MgLi2SiS2Se2 (Pm)

MgLi2SiS2Se2 was built from MgCu2SiS2Se2 (C2) by replacing Cu by Li, then rearranging the S and Se atoms into a pattern of space group Pm.

How was it computed?
We optimised the atoms and lattice with plane-wave PBEsol in GPAW, keeping the symmetry. We then ran the hybrid HSE06 (VASP) on the result. For comparison we relaxed it with the machine-learned potential PET-MAD-S 1.6.

Computing times, on virtual CPUs of a shared Intel Xeon server
Method | k-points | One run
PBEsol (GPAW) | 4×4×3 | 3.4 min on 4 CPUs
r2SCAN (VASP) | 4×4×3 | not given
HSE06 (VASP) | 2×2×2 | not given
M06 (VASP) | 2×2×2 | not given
PET-MAD-S 1.6 | n/a | under 1 s on 1 CPU
One run is the wall time to compute the 16-atom cell from scratch, at fixed geometry with those k-points, plus any analysis of its bands, orbitals and charges, which differs between methods.

The formation energy's elemental references include the S8 molecule.

Where are the atoms?
data_MgLi2SiS2Se2
_symmetry_space_group_name_H-M 'Pm'
_symmetry_Int_Tables_number 6
_cell_length_a 6.815
_cell_length_b 7.812
_cell_length_c 6.9
_cell_angle_alpha 90
_cell_angle_beta 110.54
_cell_angle_gamma 90
loop_
_atom_site_label
_atom_site_fract_x
_atom_site_fract_y
_atom_site_fract_z
Mg1 0.26 0.5 0.2587
Mg2 0.7568 0 0.7587
Si1 0.7476 0.5 0.7489
Si2 0.248 0 0.2461
S1 0.4115 0.5 0.641
S2 0.9126 0 0.1412
S3 0.8653 0.2778 0.6412
Se1 0.3816 0.2275 0.1266
Li1 0.7722 0.2388 0.2715
Li2 0.2411 0.2651 0.7422
Se2 0.349 0 0.5989
Se3 0.853 0.5 0.1026

What does the calculation predict?
Property | Method and value
Band gap (eV) | PBEsol gives 2.60, HSE06 gives 3.79
Formation energy (eV/atom) | PBEsol gives −1.052, PET-MAD-S 1.6 gives −1.240
Volume per atom (Å³) | PBEsol gives 21.50, PET-MAD-S 1.6 gives 21.58
Bulk modulus (GPa) | PET-MAD-S 1.6 gives 42

In PBEsol the gap is nearly direct in this ordered cell; the valence edge is mainly Se p and S p.

What is known of its stability?
At 0 K, PET-MAD-S 1.6 finds no imaginary vibration in a supercell of 64 atoms. In PBEsol another ordering, of space group P1, lies 3 meV/atom lower.